Trigonal Au8SF6 from first principles

This crystal was modelled from Ag8SF6 (R-3) by replacing Ag by Au.

How was it computed?
r2SCAN: meta-GGA DFT (VASP), gave the structure
HSE06: hybrid DFT (VASP), at the r2SCAN geometry
PBEsol: plane-wave DFT (Quantum ESPRESSO), relaxed for itself
PET-MAD-S 1.6+D3(BJ): machine-learned potential, relaxed for itself

Computing times, on virtual CPUs of a shared Intel Xeon server
Method | k-points | One run
r2SCAN (VASP) | 4×4×4 | not given
r2SCAN (GPAW) | 4×4×4 | 9.3 min on 6 CPUs
PBEsol (Quantum ESPRESSO) | 4×4×4 | not given
SCAN (VASP) | 4×4×4 | not given
HSE12s (VASP) | 2×2×2 | not given
HSE06 (VASP) | 2×2×2 | not given
PET-MAD-S 1.6+D3(BJ) | n/a | under 1 s on 1 CPU
One run is the wall time to compute the 15-atom cell from scratch, at fixed geometry with those k-points, plus any analysis of its bands, orbitals and charges, which differs between methods.

A machine-learned potential finds that this structure, once disturbed, distorts and gains at least 12 meV per atom. The formation energy's elemental references include the S8 molecule.

What does the calculation predict?
Property | r2SCAN | HSE06 | PBEsol | PET-MAD-S 1.6+D3(BJ)
Band gap (eV) | 0.13 | 0.76 | 0.00 | n/a
Formation energy (eV/atom) | −0.539 | n/a | −0.374 | −0.506
Volume per atom (Å³) | 16.22 | n/a | 15.82 | 16.17
Bulk modulus (GPa) | n/a | n/a | n/a | 92

TASK in the program GPAW has no result, as it didn't converge within the allowed steps.

What is known of its stability?
At 0 K, PET-MAD-S 1.6+D3(BJ) finds a vibration that is very soft or unstable.

Where are the atoms?
data_Au8SF6
_symmetry_space_group_name_H-M 'R-3'
_symmetry_Int_Tables_number 148
_cell_length_a 9.247
_cell_length_b 9.247
_cell_length_c 9.856
_cell_angle_alpha 90
_cell_angle_beta 90
_cell_angle_gamma 120
loop_
_atom_site_label
_atom_site_fract_x
_atom_site_fract_y
_atom_site_fract_z
F1 0.0684 0.4141 0.2673
S1 0 0 0
Au1 0 0 0.3518
Au2 0.0087 0.2045 0.1444